Relaxed structures: BaZn2GeSi

In BaZn2GeSi, one Ba atom in 5 was replaced by Sr or La. All runs used one cell of 25 atoms, in which the atoms and the lattice relaxed.

BaZn2GeSi (I4mm), relaxed in r2SCAN (our DFT code):
{"group": "I4mm", "cell": {"a": 4.52, "c": 10.276}, "sites": [["Ba", "2a", 0, 0, 0.9988], ["Ge", "2a", 0, 0, 0.3807], ["Si", "2a", 0, 0, 0.625], ["Zn", "4b", 0, 0.5, 0.2477]]}

BaZn2GeSi (I4mm), relaxed in SG4 (VASP):
{"group": "I4mm", "cell": {"a": 4.458, "c": 10.168}, "sites": [["Ba", "2a", 0, 0, 0.999], ["Ge", "2a", 0, 0, 0.3808], ["Si", "2a", 0, 0, 0.6248], ["Zn", "4b", 0, 0.5, 0.2477]]}

BaZn2GeSi (I4mm), relaxed in rVV10 (our DFT code):
{"group": "I4mm", "cell": {"a": 4.588, "c": 10.402}, "sites": [["Ba", "2a", 0, 0, 0.9979], ["Ge", "2a", 0, 0, 0.3819], ["Si", "2a", 0, 0, 0.626], ["Zn", "4b", 0, 0.5, 0.2471]]}

BaZn2GeSi (I4mm), relaxed in r2SCAN+D3(BJ) (our DFT code):
{"group": "I4mm", "cell": {"a": 4.489, "c": 10.207}, "sites": [["Ba", "2a", 0, 0, 0.9989], ["Ge", "2a", 0, 0, 0.3807], ["Si", "2a", 0, 0, 0.6249], ["Zn", "4b", 0, 0.5, 0.2477]]}

BaZn2GeSi (I4mm), relaxed in HSE06 (our DFT code):
{"group": "I4mm", "cell": {"a": 4.529, "c": 10.341}, "sites": [["Ba", "2a", 0, 0, 0.9992], ["Ge", "2a", 0, 0, 0.3818], ["Si", "2a", 0, 0, 0.623], ["Zn", "4b", 0, 0.5, 0.248]]}

Sr substituting for Ba in BaZn2GeSi (I4mm), 1 in 5, relaxed in r2SCAN (our DFT code):
{"group": "I4", "cell": {"a": 10.037, "c": 10.29}, "sites": [["Ba", "8c", 0.0994, 0.3002, 0.499], ["Ge", "2a", 0, 0, 0.3815], ["Ge", "8c", 0.0996, 0.2982, 0.8813], ["Si", "2a", 0, 0, 0.6246], ["Si", "8c", 0.0993, 0.2982, 0.1244], ["Sr", "2a", 0, 0, 0.998], ["Zn", "4b", 0, 0.5, 0.2478], ["Zn", "8c", 0.0994, 0.8021, 0.2463], ["Zn", "8c", 0.0997, 0.8015, 0.749]]}

Sr substituting for Ba in BaZn2GeSi (I4mm), 1 in 5, relaxed in PBEsol (VASP):
{"group": "I4", "cell": {"a": 9.933, "c": 10.196}, "sites": [["Ba", "8c", 0.0995, 0.3002, 0.499], ["Ge", "2a", 0, 0, 0.3816], ["Ge", "8c", 0.0997, 0.2985, 0.8813], ["Si", "2a", 0, 0, 0.6246], ["Si", "8c", 0.0996, 0.2986, 0.1246], ["Sr", "2a", 0, 0, 0.9982], ["Zn", "4b", 0, 0.5, 0.2476], ["Zn", "8c", 0.0995, 0.8018, 0.2465], ["Zn", "8c", 0.0996, 0.8013, 0.7486]]}

Sr substituting for Ba in BaZn2GeSi (I4mm), 1 in 5, relaxed in SG4 (VASP):
{"group": "I4", "cell": {"a": 9.906, "c": 10.189}, "sites": [["Ba", "8c", 0.0996, 0.3002, 0.4992], ["Ge", "2a", 0, 0, 0.3817], ["Ge", "8c", 0.0998, 0.2987, 0.8814], ["Si", "2a", 0, 0, 0.6242], ["Si", "8c", 0.0996, 0.2988, 0.1243], ["Sr", "2a", 0, 0, 0.9985], ["Zn", "4b", 0, 0.5, 0.2476], ["Zn", "8c", 0.0995, 0.8017, 0.2467], ["Zn", "8c", 0.0996, 0.8012, 0.7486]]}

Sr substituting for Ba in BaZn2GeSi (I4mm), 1 in 5, relaxed in rVV10 (our DFT code):
{"group": "I4", "cell": {"a": 10.192, "c": 10.41}, "sites": [["Ba", "8c", 0.0994, 0.3001, 0.4983], ["Ge", "2a", 0, 0, 0.3825], ["Ge", "8c", 0.0998, 0.2982, 0.8824], ["Si", "2a", 0, 0, 0.6255], ["Si", "8c", 0.0995, 0.2983, 0.1254], ["Sr", "2a", 0, 0, 0.9969], ["Zn", "4b", 0, 0.5, 0.2473], ["Zn", "8c", 0.0992, 0.8022, 0.2454], ["Zn", "8c", 0.0994, 0.8015, 0.7486]]}

Sr substituting for Ba in BaZn2GeSi (I4mm), 1 in 5, relaxed in r2SCAN+D3(BJ) (our DFT code):
{"group": "I4", "cell": {"a": 9.965, "c": 10.221}, "sites": [["Ba", "8c", 0.0994, 0.3002, 0.4991], ["Ge", "2a", 0, 0, 0.3816], ["Ge", "8c", 0.0996, 0.2982, 0.8813], ["Si", "2a", 0, 0, 0.6245], ["Si", "8c", 0.0994, 0.2982, 0.1243], ["Sr", "2a", 0, 0, 0.9981], ["Zn", "4b", 0, 0.5, 0.2478], ["Zn", "8c", 0.0994, 0.802, 0.2464], ["Zn", "8c", 0.0997, 0.8014, 0.7489]]}

Sr substituting for Ba in BaZn2GeSi (I4mm), 1 in 5, relaxed in HSE06 (our DFT code):
{"group": "I4", "cell": {"a": 10.066, "c": 10.348}, "sites": [["Ba", "8c", 0.0995, 0.3002, 0.4994], ["Ge", "2a", 0, 0, 0.3824], ["Ge", "8c", 0.0995, 0.2984, 0.8823], ["Si", "2a", 0, 0, 0.6224], ["Si", "8c", 0.0994, 0.2985, 0.1225], ["Sr", "2a", 0, 0, 0.9988], ["Zn", "4b", 0, 0.5, 0.2481], ["Zn", "8c", 0.0996, 0.8017, 0.2468], ["Zn", "8c", 0.0997, 0.8014, 0.749]]}

La substituting for Ba in BaZn2GeSi (I4mm), 1 in 5, relaxed in r2SCAN (our DFT code):
{"group": "I4", "cell": {"a": 10.039, "c": 10.222}, "sites": [["Ba", "8c", 0.0993, 0.2999, 0.4994], ["Ge", "2a", 0, 0, 0.3809], ["Ge", "8c", 0.0987, 0.2971, 0.8815], ["La", "2a", 0, 0, 0.9957], ["Si", "2a", 0, 0, 0.6276], ["Si", "8c", 0.0983, 0.297, 0.1245], ["Zn", "4b", 0, 0.5, 0.2477], ["Zn", "8c", 0.0998, 0.8025, 0.2459], ["Zn", "8c", 0.1009, 0.8003, 0.7489]]}

La substituting for Ba in BaZn2GeSi (I4mm), 1 in 5, relaxed in PBEsol (VASP):
{"group": "I4", "cell": {"a": 9.923, "c": 10.149}, "sites": [["Ba", "8c", 0.0995, 0.2998, 0.4994], ["Ge", "2a", 0, 0, 0.3806], ["Ge", "8c", 0.0991, 0.2975, 0.8814], ["La", "2a", 0, 0, 0.9974], ["Si", "2a", 0, 0, 0.6279], ["Si", "8c", 0.0987, 0.2976, 0.1244], ["Zn", "4b", 0, 0.5, 0.2473], ["Zn", "8c", 0.0997, 0.8023, 0.2456], ["Zn", "8c", 0.1004, 0.8006, 0.749]]}

La substituting for Ba in BaZn2GeSi (I4mm), 1 in 5, relaxed in SG4 (VASP):
{"group": "I4", "cell": {"a": 9.892, "c": 10.152}, "sites": [["Ba", "8c", 0.0996, 0.2998, 0.4996], ["Ge", "2a", 0, 0, 0.3809], ["Ge", "8c", 0.0992, 0.2977, 0.8815], ["La", "2a", 0, 0, 0.9976], ["Si", "2a", 0, 0, 0.6273], ["Si", "8c", 0.0987, 0.2975, 0.1239], ["Zn", "4b", 0, 0.5, 0.2474], ["Zn", "8c", 0.0997, 0.8022, 0.2461], ["Zn", "8c", 0.1004, 0.8004, 0.7488]]}

La substituting for Ba in BaZn2GeSi (I4mm), 1 in 5, relaxed in rVV10 (our DFT code):
{"group": "I4", "cell": {"a": 10.201, "c": 10.332}, "sites": [["Ba", "8c", 0.0994, 0.2998, 0.4988], ["Ge", "2a", 0, 0, 0.3824], ["Ge", "8c", 0.0993, 0.2974, 0.8824], ["La", "2a", 0, 0, 0.9935], ["Si", "2a", 0, 0, 0.6299], ["Si", "8c", 0.0985, 0.2972, 0.1257], ["Zn", "4b", 0, 0.5, 0.2471], ["Zn", "8c", 0.0991, 0.8037, 0.2444], ["Zn", "8c", 0.1006, 0.8004, 0.7487]]}

La substituting for Ba in BaZn2GeSi (I4mm), 1 in 5, relaxed in r2SCAN+D3(BJ) (our DFT code):
{"group": "I4", "cell": {"a": 9.97, "c": 10.159}, "sites": [["Ba", "8c", 0.0993, 0.2999, 0.4994], ["Ge", "2a", 0, 0, 0.3809], ["Ge", "8c", 0.0988, 0.2973, 0.8815], ["La", "2a", 0, 0, 0.9963], ["Si", "2a", 0, 0, 0.6274], ["Si", "8c", 0.0984, 0.2972, 0.1244], ["Zn", "4b", 0, 0.5, 0.2476], ["Zn", "8c", 0.0999, 0.8022, 0.2461], ["Zn", "8c", 0.1009, 0.8003, 0.7487]]}

La substituting for Ba in BaZn2GeSi (I4mm), 1 in 5, relaxed in HSE06 (our DFT code):
{"group": "I4", "cell": {"a": 10.038, "c": 10.328}, "sites": [["Ba", "8c", 0.0998, 0.3002, 0.4996], ["Ge", "2a", 0, 0, 0.3818], ["Ge", "8c", 0.0988, 0.2971, 0.8825], ["La", "2a", 0, 0, 0.9973], ["Si", "2a", 0, 0, 0.6248], ["Si", "8c", 0.0984, 0.297, 0.1223], ["Zn", "4b", 0, 0.5, 0.248], ["Zn", "8c", 0.0999, 0.8022, 0.2468], ["Zn", "8c", 0.1007, 0.8007, 0.7488]]}
